Relaxed structures: InSe

In InSe, one In atom in 14 (site 2 of 2) was replaced by Nb or Hf. All runs used one cell of 28 atoms, in which the atoms and the lattice relaxed.

Nb substituting for In (site 2 of 2) in InSe (R3m), 1 in 14, spin-polarized, relaxed in r2SCAN+D3(BJ):
{"group": "R3", "cell": {"a": 10.65, "c": 25.085}, "sites": [["In", "3a", 0, 0, 0.0155], ["In", "9b", 0.047, 0.8124, 0.7738], ["In", "9b", 0.0477, 0.8082, 0.663], ["In", "9b", 0.1421, 0.4323, 0.1067], ["In", "9b", 0.1436, 0.4271, 0.9958], ["Nb", "3a", 0, 0, 0.1304], ["Se", "3a", 0, 0, 0.2785], ["Se", "3a", 0, 0, 0.4921], ["Se", "9b", 0.0447, 0.8187, 0.9514], ["Se", "9b", 0.0498, 0.8027, 0.1601], ["Se", "9b", 0.1427, 0.4285, 0.492], ["Se", "9b", 0.1431, 0.4286, 0.2801]]}

Nb substituting for In (site 2 of 2) in InSe (R3m), 1 in 14, spin-polarized, relaxed in rVV10:
{"group": "R3", "cell": {"a": 10.922, "c": 24.555}, "sites": [["In", "3a", 0, 0, 0.0255], ["In", "9b", 0.0473, 0.8137, 0.7747], ["In", "9b", 0.0479, 0.8074, 0.6599], ["In", "9b", 0.1426, 0.4338, 0.1065], ["In", "9b", 0.1432, 0.4256, 0.9909], ["Nb", "3a", 0, 0, 0.1467], ["Se", "3a", 0, 0, 0.2697], ["Se", "3a", 0, 0, 0.4943], ["Se", "9b", 0.0421, 0.8249, 0.9506], ["Se", "9b", 0.0512, 0.7992, 0.1638], ["Se", "9b", 0.1417, 0.4272, 0.4946], ["Se", "9b", 0.1441, 0.4299, 0.2753]]}

Hf substituting for In (site 2 of 2) in InSe (R3m), 1 in 14, relaxed in r2SCAN+D3(BJ):
{"group": "R3", "cell": {"a": 10.739, "c": 24.549}, "sites": [["Hf", "3a", 0, 0, 0.8479], ["In", "3a", 0, 0, 0.9745], ["In", "9b", 0.0375, 0.229, 0.5609], ["In", "9b", 0.0488, 0.2391, 0.6749], ["In", "9b", 0.1413, 0.7136, 0.006], ["In", "9b", 0.1504, 0.7126, 0.8933], ["Se", "3a", 0, 0, 0.5069], ["Se", "3a", 0, 0, 0.7313], ["Se", "9b", 0.0468, 0.2381, 0.1737], ["Se", "9b", 0.047, 0.2363, 0.3897], ["Se", "9b", 0.1274, 0.7177, 0.5065], ["Se", "9b", 0.1574, 0.7093, 0.713]]}

Hf substituting for In (site 2 of 2) in InSe (R3m), 1 in 14, relaxed in rVV10:
{"group": "R3", "cell": {"a": 11.032, "c": 24.547}, "sites": [["Hf", "3a", 0, 0, 0.155], ["In", "3a", 0, 0, 0.0259], ["In", "9b", 0.0466, 0.807, 0.659], ["In", "9b", 0.0476, 0.8202, 0.7742], ["In", "9b", 0.1404, 0.4394, 0.1073], ["In", "9b", 0.1405, 0.4227, 0.9909], ["Se", "3a", 0, 0, 0.27], ["Se", "3a", 0, 0, 0.4959], ["Se", "9b", 0.0411, 0.8238, 0.9512], ["Se", "9b", 0.0494, 0.7969, 0.1595], ["Se", "9b", 0.1439, 0.4307, 0.2751], ["Se", "9b", 0.1442, 0.4292, 0.4955]]}
